Computed properties of Ba4MgO5 (I4/m)

Ba4MgO5 was modelled from Ba4SrO5 (I4/m) by replacing Sr by Mg.

HSE06: hybrid DFT (our DFT code), gave the structure
r2SCAN: meta-GGA DFT (our DFT code), relaxed for itself
B3LYP+SOC: hybrid DFT (our DFT code), at the HSE06 geometry
MACE-MPA-0: machine-learned potential, relaxed for itself

Computing times, on virtual CPUs of a shared AMD EPYC server
Method | k-points | One run
HSE06 (our DFT code) | 6×6×6 | 54 s on 4 CPUs
r2SCAN (our DFT code) | 6×6×6 | 41 s on 1 CPU
SCAN+rVV10 (VASP) | 6×6×6 | not given
rSCAN (VASP) | 6×6×6 | not given
B3LYP+SOC (our DFT code) | 3×3×3 | 2.6 min on 2 CPUs
MACE-MPA-0 | n/a | under 1 s on 1 CPU
One run is the wall time to compute the 10-atom cell from scratch, at fixed geometry with those k-points, plus any analysis of its bands, orbitals and charges, which differs between methods.

A machine-learned potential finds that this structure, once disturbed, distorts and gains at least 58 meV per atom. B3LYP is a global hybrid with parameters that were fitted to molecules.

{"space_group": "I4/m (No. 87)", "abc_angstrom": [8.32, 8.32, 5.407], "angles": [90, 90, 90], "sites": [["O", "2b", 0, 0, 0.5], ["O", "8h", 0.2559, 0.0855, 0], ["Mg", "2a", 0, 0, 0], ["Ba", "8h", 0.2072, 0.3936, 0]]}

Ba has 6 O at 2.59 to 3.09 Å; Mg has 6 O at 2.24 to 2.70 Å.

Property | Method and value
Band gap (eV) | HSE06 gives 3.62, r2SCAN gives 2.66, B3LYP+SOC gives 4.03
Formation energy (eV/atom) | HSE06 gives −2.411, r2SCAN gives −2.607, MACE-MPA-0 gives −2.467
Volume per atom (Å³) | HSE06 gives 18.72, r2SCAN gives 18.78, MACE-MPA-0 gives 19.50
Harmonic-mean electron mass (m_e) | HSE06 gives 0.652
Harmonic-mean hole mass (m_e) | HSE06 gives 0.95
Highest TO phonon at Γ (cm⁻¹) | MACE-MPA-0 gives 344

In HSE06 the gap is indirect.

At 0 K, PBEsol in our DFT code finds it unstable, with imaginary vibration at the zone centre (down to 224i cm⁻¹).